Orthorhombic Y3Cu4As4 from first principles

This crystal was built from Y3Ni4As4 (Immm) by replacing Ni by Cu.

How was it computed?
r2SCAN: meta-GGA DFT (our DFT code), gave the structure
HSE06: hybrid DFT (our DFT code), at the r2SCAN geometry
PBEsol: plane-wave DFT (our DFT code), relaxed for itself
PET-OMat-S: machine-learned potential, relaxed for itself

Computing times, on virtual CPUs of a shared AMD EPYC server
Method | k-points | One run
r2SCAN (our DFT code) | 8×8×8 | 98 s on 2 CPUs
r2SCAN (VASP) | 8×8×8 | not given
PBEsol (our DFT code) | 8×8×8 | 2.1 min on 1 CPU
r2SCAN+rVV10 (our DFT code) | 8×8×8 | 56 s on 2 CPUs
HSE06 (our DFT code) | 8×8×8 | 82 s on 16 CPUs
HSEsol (our DFT code) | 8×8×8 | 83 s on 16 CPUs
PET-OMat-S | n/a | under 1 s on 1 CPU
One run is the wall time to compute the 11-atom cell from scratch, at fixed geometry with those k-points, plus any analysis of its bands, orbitals and charges, which differs between methods.

A machine-learned potential finds that this structure, once disturbed, distorts and gains at least 18 meV per atom. HSE06 tends to make a metal's bands too wide and its moments too large, so a GGA is often nearer to measurement. The density of states is a broadened average over interpolated bands, and can be 20% or more from the value at the Fermi level itself.

Where are the atoms?
The crystal is orthorhombic (Immm). Its primitive cell in POSCAR format:
Y3Cu4As4
1.0
-3.9076 0 0
0 4.0157 0
1.9538 -2.0078 -12.8734
Cu As Y
4 4 3
Direct
0.7482 0.7482 0.4965
0.2518 0.2518 0.5035
0.3989 0.8989 0.7978
0.6011 0.1011 0.2022
0.5577 0.5577 0.1154
0.4423 0.4423 0.8846
0.3074 0.8074 0.6148
0.6926 0.1926 0.3852
0 0 0
0.1488 0.6488 0.2976
0.8512 0.3512 0.7024

What is known of its stability?
At 0 K, PBEsol finds it unstable against strain.

What does the calculation predict?
Property | r2SCAN | HSE06 | PBEsol | PET-OMat-S
Formation energy (eV/atom) | −0.848 | n/a | −0.773 | −0.741
Volume per atom (Å³) | 18.36 | n/a | 17.74 | 18.53
Density of states within 0.4 eV of E_F (states/eV per atom) | 0.38 | 0.32 | 0.42 | n/a
Highest phonon at Γ (cm⁻¹) | n/a | n/a | 295 | 284

It has no band gap in r2SCAN. It has none in HSE06 or HSEsol either.